Relaxed structures: TaMo3N4

One point defect at a time was put into TaMo3N4: Ta vacancy; Mo-on-Ta antisite; C interstitial. The perfect cell has 32 atoms. Its lattice was held, and the atoms relaxed.

A neutral Ta vacancy in TaMo3N4 (P-3m1), 32-atom cell, relaxed in PBE (VASP):
{"group": "P-3m1", "cell": {"a": 5.749, "c": 11.522}, "sites": [["Mo", "1a", 0, 0, 0], ["Mo", "2c", 0, 0, 0.2545], ["Mo", "3e", 0, 0.5, 0], ["Mo", "6i", 0.0044, 0.5022, 0.2489], ["N", "2d", "1/3", "2/3", 0.6309], ["N", "2d", "1/3", "2/3", 0.8713], ["N", "6i", 0.1665, 0.333, 0.1293], ["N", "6i", 0.169, 0.338, 0.3677], ["Ta", "3f", 0, 0.5, 0.5]]}

A neutral Mo-on-Ta antisite in TaMo3N4 (P-3m1), 32-atom cell, relaxed in PBE (VASP):
{"group": "P-3m1", "cell": {"a": 5.749, "c": 11.522}, "sites": [["Mo", "1a", 0, 0, 0], ["Mo", "1b", 0, 0, 0.5], ["Mo", "2c", 0, 0, 0.248], ["Mo", "3e", 0, 0.5, 0], ["Mo", "6i", 0.0001, 0.5, 0.2474], ["N", "2d", "1/3", "2/3", 0.6319], ["N", "2d", "1/3", "2/3", 0.8723], ["N", "6i", 0.1664, 0.3328, 0.1285], ["N", "6i", 0.1671, 0.3342, 0.3687], ["Ta", "3f", 0, 0.5, 0.5]]}

A neutral C interstitial in TaMo3N4 (P-3m1), 32-atom cell, relaxed in PBE (VASP):
{"group": "P3m1", "cell": {"a": 5.749, "c": 11.522}, "sites": [["C", "1a", 0, 0, 0.6787], ["Mo", "1c", "2/3", "1/3", 0.0058], ["Mo", "1c", "2/3", "1/3", 0.2498], ["Mo", "1c", "2/3", "1/3", 0.7583], ["Mo", "3d", 0.1652, 0.3304, 0.007], ["Mo", "3d", 0.1654, 0.3308, 0.2476], ["Mo", "3d", 0.172, 0.3439, 0.7676], ["N", "1a", 0, 0, 0.5657], ["N", "1a", 0, 0, 0.8847], ["N", "1b", "1/3", "2/3", 0.1297], ["N", "1b", "1/3", "2/3", 0.3608], ["N", "3d", 0.0015, 0.5007, 0.639], ["N", "3d", 0.3344, 0.1672, 0.132], ["N", "3d", 0.3349, 0.1675, 0.3691], ["N", "3d", 0.5033, 0.0067, 0.8827], ["Ta", "1c", "2/3", "1/3", 0.5043], ["Ta", "3d", 0.1796, 0.3593, 0.4933]]}
